Relaxed structures: La3Pt2Cu4

The outermost plane of Cu on both faces of a (001) film of La3Pt2Cu4 was replaced by Ni, Ag or Au. The film has 9 atoms in its cell. They relaxed, at the in-plane lattice that an earlier step gave it.

A (001) film of La3Pt2Cu4, about 8 Å thick ({10-11} on the underlying hexagonal axes), relaxed in PBEsol (VASP):
9
Lattice="5.7995 -0.0159 0 -1.5591 3.9723 0 0 0 19.2158" pbc="T T F"
Cu 2.293 3.192 6.674
La -0.701 2.017 6.984
Pt 2.042 0.802 7.429
Cu 0.326 0.128 9.187
La 1.675 2.95 9.608
Cu 4.583 1.799 10.028
Pt 2.867 1.125 11.787
La 4.051 3.882 12.231
Cu 1.057 2.707 12.541

A (001) film of La3Pt2Cu4, about 8 Å thick ({10-11} on the underlying hexagonal axes), with Ni for the outermost Cu, relaxed in PBEsol (VASP):
9
Lattice="5.7995 -0.0159 0 -1.5591 3.9723 0 0 0 18.8671" pbc="T T F"
La -0.766 1.991 6.769
Ni 2.471 3.262 6.914
Pt 2.009 0.789 7.196
Cu 0.203 0.08 8.887
La 1.675 2.95 9.434
Cu 4.706 1.847 9.98
Pt 2.9 1.138 11.671
Ni 0.879 2.637 11.953
La 4.117 3.908 12.099

A (001) film of La3Pt2Cu4, about 8 Å thick ({10-11} on the underlying hexagonal axes), with Ag for the outermost Cu, relaxed in PBEsol (VASP):
9
Lattice="5.7995 -0.0159 0 -1.5591 3.9723 0 0 0 18.8671" pbc="T T F"
Ag 2.341 3.211 6.072
La -0.631 2.044 6.817
Pt 2.032 0.798 7.292
Cu 0.36 0.141 9.064
La 1.675 2.95 9.434
Cu 4.549 1.786 9.803
Pt 2.877 1.129 11.575
La 3.981 3.855 12.05
Ag 1.009 2.688 12.795

A (001) film of La3Pt2Cu4, about 8 Å thick ({10-11} on the underlying hexagonal axes), with Au for the outermost Cu, relaxed in PBEsol (VASP):
9
Lattice="5.7995 -0.0159 0 -1.5591 3.9723 0 0 0 18.8671" pbc="T T F"
Au 2.465 3.26 6.272
La -0.603 2.055 6.728
Pt 2.005 0.787 7.318
Cu 0.337 0.132 9.07
La 1.675 2.95 9.434
Cu 4.573 1.795 9.797
Pt 2.905 1.14 11.549
La 3.953 3.844 12.139
Au 0.885 2.64 12.595
